Crystal record: Hf2S4Br3Cl (P1)

This crystal was modelled from HfS2Br2 (P-1) by replacing 25% of the Br by Cl in an ordered pattern.

Structure relaxed by HSE06+D3 in the program VASP. Relaxed separately: r2SCAN+D3(BJ) (our DFT code) and the machine-learned potential PET-MAD-S 1.6+D3(BJ).

Computing times, on virtual CPUs of a shared Intel Xeon server
Method | k-points | One run
HSE06+D3 (VASP) | 2×2×2 | not given
r2SCAN+D3(BJ) (our DFT code) | 4×4×4 | 3.3 min on 1 CPU
r2SCAN (VASP) | 4×4×4 | not given
HISS (our DFT code) | 2×2×2 | 68 s on 1 CPU
PET-MAD-S 1.6+D3(BJ) | n/a | under 1 s on 1 CPU
One run is the wall time to compute the 10-atom cell from scratch, at fixed geometry with those k-points, plus any analysis of its bands, orbitals and charges, which differs between methods. Semilocal runs correct the energies, forces and stresses of HSE06+D3 (VASP) for a coarse k-mesh, and a single run's time leaves them out.

The formation energy's elemental references include the Br2 molecule and the S8 molecule. HSE06+D3 (VASP): In tests on layered crystals, this functional mostly had a layer's own lattice within 1%, but put the layers 2 to 3% too far apart. The HSE06+D3 k-mesh is coarse, which can put its gap about 0.1 eV off.

The crystal is triclinic (P1). Its primitive cell in extended XYZ format, in Å:
10
Lattice="6.6127 -0.0387 -0.0305 3.2674 5.9267 -0.0041 2.6189 1.6265 6.5991" pbc="T T T"
S 4.126 4.577 4.613
S 8.418 2.923 1.915
S 3.437 2.95 0.714
S 9.091 4.559 5.796
Cl 6.296 7.122 5.157
Br 6.143 0.467 1.565
Br 6.129 5.401 1.545
Br 6.345 2.066 4.98
Hf 4.246 2.914 6.584
Hf 10.883 6.219 6.553

At 0 K, HSE06+D3 finds no imaginary vibration at the zone centre.

Property | Method and value
Band gap (eV) | HSE06+D3 gives 2.57, r2SCAN+D3(BJ) gives 1.92
Formation energy (eV/atom) | r2SCAN+D3(BJ) gives −1.531, PET-MAD-S 1.6+D3(BJ) gives −1.550
Volume per atom (Å³) | HSE06+D3 gives 25.98, r2SCAN+D3(BJ) gives 25.43, PET-MAD-S 1.6+D3(BJ) gives 25.25
Bulk modulus (GPa) | PET-MAD-S 1.6+D3(BJ) gives 23
Harmonic-mean hole mass (m_e) | r2SCAN+D3(BJ) gives 1.92
Shear modulus (GPa) | PET-MAD-S 1.6+D3(BJ) gives 15

In HSE06+D3 the gap is indirect.